Relaxed structures: ZrRuPdGa

Films of ZrRuPdGa with (100) faces were cut to different thicknesses. Each has the bulk's composition, and bare surfaces. The in-plane lattice was held at the bulk's, and all atoms relaxed.

ZrRuPdGa (I-4m2), relaxed in PBEsol:
{"group": "I-4m2", "cell": {"a": 4.198, "c": 7.046}, "sites": [["Ga", "2b", 0, 0, 0.5], ["Pd", "2c", 0, 0.5, 0.25], ["Ru", "2d", 0, 0.5, 0.75], ["Zr", "2a", 0, 0, 0]]}

ZrRuPdGa (I-4m2), relaxed in r2SCAN+D3(BJ)-ATM:
{"group": "I-4m2", "cell": {"a": 4.229, "c": 7.024}, "sites": [["Ga", "2b", 0, 0, 0.5], ["Pd", "2c", 0, 0.5, 0.25], ["Ru", "2d", 0, 0.5, 0.75], ["Zr", "2a", 0, 0, 0]]}

The (100) surface of ZrRuPdGa (I-4m2), 4.2 Å film, relaxed in r2SCAN:
8
Lattice="7.0407 0 0 0 4.24 0 0 0 15.0995" pbc="T T F"
Pd 5.692 0 6.273
Zr 3.107 2.12 6.416
Ga 0.184 2.12 6.483
Ru 1.578 0 7.031
Ru 5.099 2.12 8.069
Ga 3.704 0 8.617
Zr 6.628 0 8.684
Pd 2.171 2.12 8.827

The (100) surface of ZrRuPdGa (I-4m2), 4.2 Å film, relaxed in PBEsol:
8
Lattice="7.0459 0 0 0 4.198 0 0 0 15.0995" pbc="T T F"
Pd 5.693 0 6.291
Zr 3.112 2.099 6.416
Ga 0.182 2.099 6.483
Ru 1.581 0 7.029
Ru 5.104 2.099 8.071
Ga 3.705 0 8.616
Zr 6.635 0 8.684
Pd 2.17 2.099 8.808

The (100) surface of ZrRuPdGa (I-4m2), 4.2 Å film, relaxed in r2SCAN+D3(BJ)-ATM:
8
Lattice="7.0237 0 0 0 4.2292 0 0 0 15.0995" pbc="T T F"
Pd 5.666 0 6.278
Zr 3.109 2.115 6.411
Ga 0.182 2.115 6.483
Ru 1.579 0 7.023
Ru 5.091 2.115 8.076
Ga 3.694 0 8.617
Zr 6.621 0 8.688
Pd 2.154 2.115 8.821

The (100) surface of ZrRuPdGa (I-4m2), 6.3 Å film, relaxed in r2SCAN:
12
Lattice="7.0407 0 0 0 4.24 0 0 0 17.199" pbc="T T F"
Ga 0.077 2.12 6.385
Zr 3.479 2.12 6.41
Ru 1.68 0 6.603
Pd 5.367 0 6.56
Zr 0.011 0 8.599
Ga 3.492 0 8.599
Pd 1.875 2.12 8.599
Ru 5.1 2.12 8.599
Ru 1.68 0 10.596
Pd 5.367 0 10.639
Ga 0.077 2.12 10.814
Zr 3.479 2.12 10.789

The (100) surface of ZrRuPdGa (I-4m2), 6.3 Å film, relaxed in PBEsol:
12
Lattice="7.0459 0 0 0 4.198 0 0 0 17.199" pbc="T T F"
Ga 0.065 2.099 6.42
Zr 3.465 2.099 6.412
Ru 1.705 0 6.644
Pd 5.351 0 6.577
Ga 3.522 0 8.599
Zr 7.04 0 8.599
Pd 1.891 2.099 8.599
Ru 5.126 2.099 8.599
Ru 1.705 0 10.555
Pd 5.351 0 10.622
Ga 0.065 2.099 10.779
Zr 3.465 2.099 10.787

The (100) surface of ZrRuPdGa (I-4m2), 6.3 Å film, relaxed in r2SCAN+D3(BJ)-ATM:
12
Lattice="7.0237 0 0 0 4.2292 0 0 0 17.199" pbc="T T F"
Ga 0.072 2.115 6.391
Zr 3.471 2.115 6.407
Ru 1.676 0 6.604
Pd 5.352 0 6.562
Zr 0.011 0 8.599
Ga 3.485 0 8.599
Pd 1.874 2.115 8.599
Ru 5.094 2.115 8.599
Ru 1.676 0 10.595
Pd 5.352 0 10.637
Ga 0.072 2.115 10.808
Zr 3.471 2.115 10.792

The (100) surface of ZrRuPdGa (I-4m2), 8.4 Å film, relaxed in r2SCAN:
16
Lattice="7.0407 0 0 0 4.24 0 0 0 19.2985" pbc="T T F"
Ga 0.071 2.12 6.39
Zr 3.443 2.12 6.41
Pd 5.424 0 6.485
Ru 1.693 0 6.657
Ga 3.543 0 8.483
Ru 5.186 2.12 8.46
Zr 7.034 0 8.6
Pd 1.769 2.12 8.659
Pd 5.289 0 10.639
Zr 3.513 2.12 10.698
Ru 1.665 0 10.839
Ga 0.023 2.12 10.816
Ru 5.213 2.12 12.641
Pd 1.904 2.12 12.814
Ga 3.591 0 12.908
Zr 6.964 0 12.888

The (100) surface of ZrRuPdGa (I-4m2), 8.4 Å film, relaxed in PBEsol:
16
Lattice="7.0459 0 0 0 4.198 0 0 0 19.2985" pbc="T T F"
Ga 0.066 2.099 6.42
Zr 3.445 2.099 6.434
Pd 5.403 0 6.524
Ru 1.706 0 6.688
Ga 3.545 0 8.515
Ru 5.202 2.099 8.482
Zr 7.039 0 8.608
Pd 1.778 2.099 8.662
Pd 5.301 0 10.636
Zr 3.516 2.099 10.69
Ru 1.679 0 10.816
Ga 0.022 2.099 10.784
Ru 5.229 2.099 12.61
Pd 1.88 2.099 12.775
Ga 3.589 0 12.879
Zr 6.968 0 12.864

The (100) surface of ZrRuPdGa (I-4m2), 8.4 Å film, relaxed in r2SCAN+D3(BJ)-ATM:
16
Lattice="7.0237 0 0 0 4.2292 0 0 0 19.2985" pbc="T T F"
Ga 0.068 2.115 6.394
Zr 3.439 2.115 6.412
Pd 5.405 0 6.494
Ru 1.689 0 6.657
Ga 3.531 0 8.491
Ru 5.178 2.115 8.471
Zr 7.018 0 8.603
Pd 1.767 2.115 8.657
Pd 5.279 0 10.641
Zr 3.506 2.115 10.695
Ru 1.666 0 10.828
Ga 0.019 2.115 10.808
Ru 5.201 2.115 12.642
Pd 1.894 2.115 12.805
Ga 3.58 0 12.905
Zr 6.95 0 12.887
